Computed properties of ZrOS (P-4m2)

The starting structure is that of HfO2 (P4_2/nmc), with half of the O replaced by S and Hf replaced by Zr in one ordered arrangement.

VASP relaxed the cell in PBEsol, with PBE PAW potentials (O, S, Zr_sv), a 520 eV cutoff, Gaussian smearing of 0.02 eV. That geometry also served for G0W0@PBE (VASP). A copy was also relaxed with the machine-learned potential MACE-MPA-0.

Computing times, on virtual CPUs of a shared server
Method | k-points | One run
PBEsol (VASP) | 6×6×3 | not given
r2SCAN (Quantum ESPRESSO) | 6×6×3 | 7.6 min on 2 CPUs
PBE0@PBE (GPAW) | 4×4×2 | not given
G0W0@PBE (VASP) | 3×3×1 | not given
MACE-MPA-0 | n/a | under 1 s on 1 CPU
One run is the wall time to compute the 6-atom cell from scratch, at fixed geometry with those k-points, plus any analysis of its bands, orbitals and charges, which differs between methods.

A machine-learned potential finds that this structure, once disturbed, distorts and gains at least 184 meV per atom. The G0W0@PBE k-mesh misses a band edge, which was reached by a step of 0.12 eV along the PBEsol bands. The formation energy's elemental references include the S8 molecule.

Property | PBEsol | G0W0@PBE | MACE-MPA-0
Band gap (eV) | 1.35 | 2.17 | n/a
Formation energy (eV/atom) | −2.086 | n/a | −2.099
Volume per atom (Å³) | 18.93 | n/a | 19.16
Mean static permittivity | 18.0 | n/a | n/a

In PBEsol the gap is indirect; the valence edge is mainly O p; the conduction edge is mainly Zr d. The hybrid PBE0@PBE in the program GPAW disagrees on the band gap, giving 3.63 eV.

A sample of this composition has been made, with a cell that fits P213 (Singh et al., 2025).

At 0 K, PBEsol finds it unstable against strain.

data_ZrOS
_symmetry_space_group_name_H-M 'P-4m2'
_symmetry_Int_Tables_number 115
_cell_length_a 3.709
_cell_length_b 3.709
_cell_length_c 8.256
_cell_angle_alpha 90
_cell_angle_beta 90
_cell_angle_gamma 90
loop_
_atom_site_label
_atom_site_fract_x
_atom_site_fract_y
_atom_site_fract_z
O1 0.5 0 0.4064
S1 0 0.5 0.1828
Zr1 0.5 0.5 0.5
Zr2 0 0 0